Computed properties of SrAg2Zn2 (P4/nmm)

The starting structure is a calculated one from the Alexandria database (agm005827782).

Method
Structure relaxed by r2SCAN in our DFT code. Relaxed separately: PBEsol (our DFT code) and the machine-learned potential PET-OMat-S.

Computing times, on virtual CPUs of a shared Intel Xeon server
Method | k-points | One run
r2SCAN (our DFT code) | 7×7×3 | 5.9 min on 1 CPU
r2SCAN (GPAW) | 7×7×3 | not given
PBEsol (our DFT code) | 7×7×3 | 79 s on 1 CPU
r2SCAN (our DFT code, second run) | 7×7×3 | 1.9 min on 1 CPU
HSE06 (our DFT code) | 7×7×3 | 3.3 min on 6 CPUs
HISS (our DFT code) | 7×7×3 | 3.3 min on 6 CPUs
PET-OMat-S | n/a | under 1 s on 1 CPU
One run is the wall time to compute the 10-atom cell from scratch, at fixed geometry with those k-points, plus any analysis of its bands, orbitals and charges, which differs between methods.

The density of states is a broadened average over interpolated bands, and can be 20% or more from the value at the Fermi level itself.

Structure
{"space_group": "P4/nmm (No. 129, origin choice 1)", "abc_angstrom": [4.519, 4.519, 10.625], "angles": [90, 90, 90], "sites": [["Zn", "2b", 0, 0, 0.5], ["Zn", "2c", 0, 0.5, 0.1273], ["Sr", "2c", 0.5, 0, 0.2507], ["Ag", "2a", 0, 0, 0], ["Ag", "2c", 0, 0.5, 0.3716]]}

Properties
Property | r2SCAN | PBEsol | PET-OMat-S
Formation energy (eV/atom) | −0.202 | −0.189 | −0.232
Volume per atom (Å³) | 21.70 | 21.08 | 22.53
Bulk modulus (GPa) | n/a | 60 | 49
Density of states at E_F (states/eV per atom) | 0.46 | 0.49 | n/a
Highest phonon at Γ (cm⁻¹) | n/a | 178 | 163

It has no band gap in r2SCAN. It has none in HSE06 or HISS either.

Stability
At 0 K, PBEsol finds no imaginary vibration at the zone centre, though PET-OMat-S finds it unstable, with imaginary vibration in a supercell of 40 atoms (down to 26i cm⁻¹).